Relaxed structures: Ag2CdGeSe2Te2

In Ag2CdGeSe2Te2, one Te atom in 8 was replaced by As or I. All runs used one cell of 32 atoms, in which the atoms and the lattice relaxed.

Ag2CdGeSe2Te2 (Fmm2), relaxed in optPBE-vdW (VASP):
{"group": "Fmm2", "cell": {"a": 8.705, "b": 8.971, "c": 12.543}, "sites": [["Ag", "8b", 0.25, 0.25, 0.4991], ["Cd", "4a", 0, 0, 0.7689], ["Ge", "4a", 0, 0, 0.2676], ["Se", "8d", 0.2274, 0, 0.3848], ["Te", "8c", 0, 0.2346, 0.1395]]}

Ag2CdGeSe2Te2 (Fmm2), relaxed in r2SCAN+D3(BJ) (our DFT code):
{"group": "Fmm2", "cell": {"a": 8.509, "b": 8.78, "c": 12.305}, "sites": [["Ag", "8b", 0.25, 0.25, 0.4985], ["Cd", "4a", 0, 0, 0.7701], ["Ge", "4a", 0, 0, 0.2672], ["Se", "8d", 0.2265, 0, 0.3841], ["Te", "8c", 0, 0.2347, 0.1404]]}

Ag2CdGeSe2Te2 (Fmm2), relaxed in HSE06 (our DFT code):
{"group": "Fmm2", "cell": {"a": 8.56, "b": 8.819, "c": 12.496}, "sites": [["Ag", "8b", 0.25, 0.25, 0.4994], ["Cd", "4a", 0, 0, 0.7682], ["Ge", "4a", 0, 0, 0.2678], ["Se", "8d", 0.2258, 0, 0.3823], ["Te", "8c", 0, 0.2329, 0.1419]]}

Ag2CdGeSe2Te2 (Fmm2), relaxed in optB88-vdW (CP2K):
{"group": "Fmm2", "cell": {"a": 8.706, "b": 8.958, "c": 12.571}, "sites": [["Ag", "8b", 0.25, 0.25, 0.4982], ["Cd", "4a", 0, 0, 0.7705], ["Ge", "4a", 0, 0, 0.2672], ["Se", "8d", 0.2279, 0, 0.385], ["Te", "8c", 0, 0.2363, 0.1396]]}

As substituting for Te in Ag2CdGeSe2Te2 (Fmm2), 1 in 8, relaxed in r2SCAN (our DFT code):
32
Lattice="0 8.7707 0.0343 8.4094 4.4093 6.2566 8.4094 4.3615 -6.2223" pbc="T T T"
Te 8.402 6.444 -4.473
Te 8.307 11.107 -4.46
Cd 4.205 4.274 -2.951
Ge 4.205 8.895 -2.963
Ge 8.403 4.4 -2.879
Ge 12.614 8.749 -2.871
Cd 8.392 8.766 -2.839
Cd 12.614 13.178 -2.818
Se 6.492 4.424 -1.438
Se 10.703 8.692 -1.414
Se 14.526 8.692 -1.414
Se 2.312 8.777 -1.435
Se 6.098 8.777 -1.435
Se 10.322 13.136 -1.383
Ag 2.085 2.196 -0.057
Ag 2.057 6.602 0.042
Ag 6.352 6.602 0.042
Ag 10.552 10.897 0.002
Ag 14.676 10.897 0.002
Ag 6.324 10.967 -0.023
Ag 10.78 6.484 0.127
Ag 14.449 15.255 0.161
Te 4.205 2.357 1.735
Te 4.205 6.473 1.788
Te 8.511 6.745 1.762
Te 8.417 10.853 1.783
Te 12.614 11.14 1.825
As 12.614 15.259 1.901
Ge 8.416 8.809 3.378
Cd 8.427 13.175 3.417
Se 6.497 8.775 4.839
Se 10.327 8.833 4.819

As substituting for Te in Ag2CdGeSe2Te2 (Fmm2), 1 in 8, relaxed in PBEsol (our DFT code):
32
Lattice="0 8.7167 0.0285 8.3406 4.3784 6.1549 8.3406 4.3384 -6.1264" pbc="T T T"
Te 8.327 6.418 -4.429
Te 8.252 11.016 -4.422
Cd 4.17 4.22 -2.891
Ge 4.17 8.845 -2.937
Ge 8.34 4.365 -2.835
Cd 8.324 8.71 -2.799
Ge 12.511 8.701 -2.837
Cd 12.511 13.088 -2.772
Se 1.923 4.39 -1.385
Se 6.418 4.39 -1.385
Se 2.277 8.728 -1.391
Se 6.063 8.728 -1.391
Se 10.595 8.653 -1.366
Se 14.427 8.653 -1.366
Se 10.261 13.062 -1.325
Se 14.76 13.062 -1.325
Ag 2.068 2.184 -0.052
Ag 2.045 6.563 0.018
Ag 6.295 6.563 0.018
Ag 10.473 10.843 -0.004
Ag 14.549 10.843 -0.004
Ag 6.273 10.901 -0.023
Ag 10.651 6.474 0.1
Ag 14.37 15.191 0.128
Te 4.17 2.316 1.687
Te 4.17 6.45 1.722
Te 8.429 6.678 1.705
Te 8.354 10.796 1.726
Te 12.511 11.032 1.786
As 12.511 15.176 1.81
Ge 8.341 8.743 3.32
Cd 8.357 13.089 3.356

As substituting for Te in Ag2CdGeSe2Te2 (Fmm2), 1 in 8, relaxed in optPBE-vdW (VASP):
32
Lattice="0 8.917 0.0442 8.5327 4.4895 6.3495 8.5327 4.4275 -6.3053" pbc="T T T"
Te 8.524 6.559 -4.536
Te 8.422 11.29 -4.518
Cd 4.266 4.354 -2.986
Ge 4.266 9.055 -2.998
Ge 8.529 4.474 -2.91
Cd 8.512 8.916 -2.877
Ge 12.799 8.896 -2.905
Cd 12.799 13.396 -2.859
Se 6.579 4.498 -1.436
Se 10.85 8.83 -1.413
Se 14.748 8.83 -1.413
Se 2.339 8.921 -1.432
Se 6.193 8.921 -1.432
Se 10.488 13.34 -1.372
Se 15.109 13.34 -1.372
Ag 2.111 2.227 -0.056
Ag 6.421 11.144 -0.012
Ag 10.708 11.06 0.021
Ag 14.89 11.06 0.021
Ag 10.922 6.578 0.122
Ag 2.08 6.707 0.057
Ag 6.453 6.707 0.057
Ag 14.676 15.495 0.166
Te 4.266 2.399 1.748
Te 4.266 6.592 1.804
Te 8.644 6.862 1.787
Te 8.542 11.049 1.813
Te 12.799 11.334 1.856
As 12.799 15.542 1.917
Cd 8.553 4.488 3.428
Ge 8.536 8.963 3.439
Se 10.487 8.987 4.913

As substituting for Te in Ag2CdGeSe2Te2 (Fmm2), 1 in 8, relaxed in r2SCAN+D3(BJ) (our DFT code):
32
Lattice="0 8.7188 0.0349 8.3432 4.3837 6.2228 8.3432 4.3351 -6.1879" pbc="T T T"
Te 8.333 6.41 -4.454
Te 8.219 11.04 -4.439
Cd 4.172 4.256 -2.915
Ge 8.333 4.375 -2.867
Ge 12.515 8.697 -2.863
Ge 4.172 8.838 -2.943
Cd 8.322 8.716 -2.825
Cd 12.515 13.101 -2.797
Se 6.437 4.406 -1.418
Se 10.614 8.635 -1.407
Se 14.416 8.635 -1.407
Se 2.292 8.719 -1.418
Se 6.052 8.719 -1.418
Se 10.24 13.055 -1.37
Ag 2.067 2.184 -0.066
Ag 10.473 10.826 -0.006
Ag 14.556 10.826 -0.006
Ag 6.276 10.903 -0.031
Ag 10.724 6.444 0.11
Ag 2.029 6.566 0.057
Ag 6.314 6.566 0.057
Ag 14.306 15.163 0.145
Te 4.172 2.338 1.72
Te 8.468 6.705 1.749
Te 4.172 6.441 1.777
Te 8.353 10.794 1.769
Te 12.515 11.068 1.817
As 12.515 15.177 1.91
Ge 8.354 8.759 3.356
Cd 8.364 13.1 3.398
Se 6.446 8.72 4.818
Se 10.249 8.789 4.805

As substituting for Te in Ag2CdGeSe2Te2 (Fmm2), 1 in 8, relaxed in HSE06 (our DFT code):
32
Lattice="0 8.7687 0.0245 8.3946 4.4011 6.3077 8.3946 4.3676 -6.2831" pbc="T T T"
Te 8.388 6.419 -4.508
Te 8.28 11.102 -4.482
Cd 4.197 4.286 -2.98
Ge 4.197 8.878 -2.989
Ge 8.383 4.399 -2.906
Cd 8.373 8.738 -2.887
Ge 12.592 8.747 -2.91
Cd 12.592 13.176 -2.884
Se 6.484 4.425 -1.463
Se 10.688 8.709 -1.458
Se 14.496 8.709 -1.458
Se 2.309 8.775 -1.471
Se 6.085 8.775 -1.471
Se 10.303 13.141 -1.437
Ag 2.085 2.198 -0.058
Ag 2.042 6.607 0.046
Ag 6.352 6.607 0.046
Ag 10.537 10.917 -0.006
Ag 14.647 10.917 -0.006
Ag 6.309 10.967 -0.033
Ag 10.757 6.513 0.112
Ag 14.426 15.282 0.136
Te 4.197 2.361 1.765
Te 4.197 6.454 1.806
Te 8.51 6.734 1.801
Te 8.401 10.82 1.799
Te 12.592 11.137 1.847
As 12.592 15.244 1.918
Ge 8.406 8.8 3.402
Cd 8.416 13.139 3.421
Se 6.487 8.773 4.846
Se 10.305 8.826 4.844

As substituting for Te in Ag2CdGeSe2Te2 (Fmm2), 1 in 8, relaxed in optB88-vdW (CP2K):
32
Lattice="0 8.9099 0.0473 8.517 4.4881 6.3661 8.517 4.4219 -6.3188" pbc="T T T"
Te 8.516 6.568 -4.54
Te 8.359 11.278 -4.528
Cd 4.259 4.372 -2.965
Ge 4.259 9.042 -2.995
Ge 8.51 4.472 -2.918
Cd 8.492 8.919 -2.876
Ge 12.776 8.887 -2.918
Cd 12.776 13.377 -2.848
Se 1.954 4.505 -1.429
Se 6.563 4.505 -1.429
Se 10.824 8.815 -1.418
Se 14.727 8.815 -1.418
Se 2.33 8.904 -1.422
Se 6.187 8.904 -1.422
Se 10.472 13.315 -1.365
Se 15.079 13.315 -1.365
Ag 2.112 2.228 -0.08
Ag 10.679 11.036 0.015
Ag 14.872 11.036 0.015
Ag 6.405 11.138 -0.032
Ag 10.968 6.565 0.083
Ag 2.049 6.706 0.07
Ag 6.468 6.706 0.07
Ag 14.583 15.475 0.13
Te 4.259 2.383 1.757
Te 4.259 6.597 1.81
Te 8.675 6.856 1.791
Te 8.518 11.056 1.826
Te 12.776 11.32 1.861
As 12.776 15.543 1.966
Cd 8.542 4.497 3.443
Ge 8.524 8.96 3.448

I substituting for Te in Ag2CdGeSe2Te2 (Fmm2), 1 in 8, relaxed in r2SCAN (our DFT code):
32
Lattice="0 8.8634 -0.046 8.5458 4.3998 6.2362 8.5458 4.4637 -6.2822" pbc="T T T"
Te 8.566 6.495 -4.509
Te 8.414 11.17 -4.523
Ge 12.819 8.904 -2.999
Ge 8.513 13.279 -2.992
Cd 12.819 13.301 -2.998
Cd 8.513 8.826 -2.885
Cd 4.273 4.656 -2.814
Ge 4.273 8.844 -2.842
Se 10.881 8.969 -1.558
Se 14.756 8.969 -1.558
Se 10.474 13.268 -1.56
Se 6.597 4.41 -1.455
Se 2.272 8.789 -1.398
Se 6.274 8.789 -1.398
Ag 15.102 15.588 -0.355
Ag 10.536 6.725 -0.309
Ag 6.401 11.051 -0.078
Ag 2.145 2.188 -0.032
Ag 10.649 11.123 -0.023
Ag 14.989 11.123 -0.023
Ag 2.025 6.589 0.055
Ag 6.521 6.589 0.055
I 12.819 6.72 1.649
Te 4.273 2.34 1.749
Te 4.273 6.492 1.678
Te 8.526 10.895 1.727
Te 12.819 11.218 1.67
Te 8.678 6.706 1.759
Ge 8.579 8.815 3.29
Cd 8.579 13.225 3.351
Se 6.617 8.805 4.722
Se 10.495 8.81 4.781

I substituting for Te in Ag2CdGeSe2Te2 (Fmm2), 1 in 8, relaxed in PBEsol (our DFT code):
32
Lattice="0 8.7923 -0.0346 8.5142 4.3719 6.1144 8.5142 4.4205 -6.149" pbc="T T T"
Te 8.397 11.075 -4.459
Te 8.53 6.473 -4.446
Ge 12.771 8.829 -2.928
Ge 8.487 13.182 -2.919
Cd 12.771 13.196 -2.916
Ge 4.257 8.74 -2.776
Cd 8.494 8.769 -2.824
Cd 4.257 4.597 -2.733
Se 10.822 8.881 -1.482
Se 14.721 8.881 -1.482
Se 10.463 13.167 -1.481
Se 1.958 4.372 -1.386
Se 6.556 4.372 -1.386
Se 2.241 8.733 -1.345
Se 6.274 8.733 -1.345
Ag 10.548 6.656 -0.259
Ag 14.995 15.448 -0.294
Ag 6.381 10.963 -0.058
Ag 2.133 2.171 -0.023
Ag 2.036 6.544 0.043
Ag 6.478 6.544 0.043
Ag 10.612 11.026 -0.023
Ag 14.93 11.026 -0.023
Te 4.257 6.467 1.621
I 12.771 6.62 1.637
Te 12.771 11.092 1.612
Te 4.257 2.31 1.681
Te 8.631 6.655 1.69
Te 8.499 10.845 1.669
Ge 8.541 8.761 3.23
Cd 8.534 13.14 3.291
Se 6.565 8.746 4.668

I substituting for Te in Ag2CdGeSe2Te2 (Fmm2), 1 in 8, relaxed in optPBE-vdW (VASP):
32
Lattice="0 8.9968 -0.0403 8.693 4.4704 6.3138 8.693 4.5264 -6.354" pbc="T T T"
Te 8.751 6.604 -4.571
Te 8.523 11.338 -4.594
Ge 13.04 9.041 -3.023
Ge 8.656 13.478 -3.021
Cd 13.04 13.5 -3.034
Ge 4.347 8.958 -2.86
Cd 8.665 8.968 -2.927
Cd 4.347 4.72 -2.846
Se 11.059 9.117 -1.553
Se 15.02 9.117 -1.553
Se 10.664 13.446 -1.56
Se 1.994 4.492 -1.452
Se 6.699 4.492 -1.452
Se 2.295 8.917 -1.398
Se 6.398 8.917 -1.398
Ag 15.334 15.81 -0.389
Ag 10.745 6.813 -0.349
Ag 2.205 2.223 -0.056
Ag 6.488 11.22 -0.096
Ag 10.809 11.29 0.029
Ag 15.27 11.29 0.029
Ag 2.046 6.694 0.094
Ag 6.647 6.694 0.094
Te 4.347 6.599 1.686
I 13.04 6.78 1.692
Te 8.635 11.074 1.743
Te 13.04 11.376 1.679
Te 4.347 2.377 1.76
Te 8.863 6.812 1.76
Ge 8.73 8.952 3.333
Cd 8.721 13.438 3.387
Se 6.722 8.92 4.794

I substituting for Te in Ag2CdGeSe2Te2 (Fmm2), 1 in 8, relaxed in r2SCAN+D3(BJ) (our DFT code):
32
Lattice="0 8.8096 -0.0535 8.4841 4.3675 6.1943 8.4841 4.4421 -6.2478" pbc="T T T"
Te 8.52 6.454 -4.489
Te 8.33 11.091 -4.504
Ge 12.726 8.861 -2.994
Ge 8.452 13.194 -2.989
Cd 12.726 13.225 -2.989
Cd 8.448 8.766 -2.868
Cd 4.242 4.635 -2.802
Ge 4.242 8.809 -2.834
Se 10.801 8.935 -1.554
Se 14.652 8.935 -1.554
Se 10.403 13.187 -1.558
Se 1.938 4.382 -1.448
Se 6.546 4.382 -1.448
Se 2.259 8.72 -1.385
Se 6.225 8.72 -1.385
Ag 14.981 15.503 -0.386
Ag 10.471 6.693 -0.333
Ag 2.139 2.174 -0.052
Ag 6.345 10.984 -0.105
Ag 10.562 11.068 -0.019
Ag 14.89 11.068 -0.019
Ag 1.993 6.536 0.064
Ag 6.491 6.536 0.064
I 12.726 6.694 1.611
Te 4.242 2.323 1.735
Te 4.242 6.457 1.653
Te 8.639 6.649 1.744
Te 8.449 10.822 1.706
Te 12.726 11.158 1.652
Ge 8.516 8.752 3.259
Cd 8.52 13.133 3.327
Se 6.565 8.745 4.69

I substituting for Te in Ag2CdGeSe2Te2 (Fmm2), 1 in 8, relaxed in HSE06 (our DFT code):
32
Lattice="0 8.8693 -0.0499 8.5257 4.4002 6.2918 8.5257 4.4691 -6.3417" pbc="T T T"
Te 8.529 6.487 -4.531
Te 8.402 11.195 -4.546
Cd 12.788 13.313 -3.053
Ge 12.788 8.903 -3.027
Ge 8.488 13.291 -3.018
Cd 4.263 4.674 -2.86
Cd 8.481 8.835 -2.928
Ge 4.263 8.873 -2.886
Se 10.856 8.963 -1.599
Se 14.721 8.963 -1.599
Se 10.441 13.284 -1.596
Se 6.586 4.409 -1.482
Se 2.268 8.789 -1.428
Se 6.258 8.789 -1.428
Ag 10.518 6.73 -0.285
Ag 15.058 15.6 -0.335
Ag 6.401 11.044 -0.072
Ag 2.125 2.174 -0.022
Ag 10.636 11.121 -0.04
Ag 14.941 11.121 -0.04
Ag 2.028 6.594 0.055
Ag 6.498 6.594 0.055
Te 4.263 6.479 1.715
I 12.788 6.765 1.662
Te 12.788 11.233 1.695
Te 4.263 2.349 1.773
Te 8.649 6.725 1.795
Te 8.522 10.887 1.761
Ge 8.563 8.822 3.323
Cd 8.571 13.235 3.364
Se 6.61 8.815 4.746
Se 10.466 8.81 4.81

I substituting for Te in Ag2CdGeSe2Te2 (Fmm2), 1 in 8, relaxed in optB88-vdW (CP2K):
32
Lattice="0 8.9832 -0.0459 8.6865 4.4597 6.3244 8.6865 4.5235 -6.3703" pbc="T T T"
Te 8.778 6.603 -4.579
Te 8.478 11.309 -4.609
Ge 13.03 9.047 -3.039
Ge 8.649 13.456 -3.039
Cd 13.03 13.492 -3.032
Ge 4.343 8.958 -2.86
Cd 8.657 8.957 -2.927
Cd 4.343 4.731 -2.849
Se 11.045 9.123 -1.562
Se 15.014 9.123 -1.562
Se 10.66 13.41 -1.567
Se 1.999 4.49 -1.457
Se 6.687 4.49 -1.457
Se 2.283 8.876 -1.392
Se 6.403 8.876 -1.392
Ag 10.773 6.8 -0.388
Ag 15.287 15.783 -0.434
Ag 2.224 2.214 -0.097
Ag 6.463 11.198 -0.143
Ag 10.779 11.269 0.038
Ag 15.28 11.269 0.038
Ag 2.02 6.665 0.108
Ag 6.666 6.665 0.108
Te 4.343 6.609 1.683
I 13.03 6.815 1.661
Te 8.595 11.063 1.746
Te 13.03 11.366 1.679
Te 4.343 2.37 1.767
Te 8.895 6.785 1.762
Ge 8.724 8.932 3.332
Cd 8.716 13.417 3.397
Se 6.713 8.886 4.803
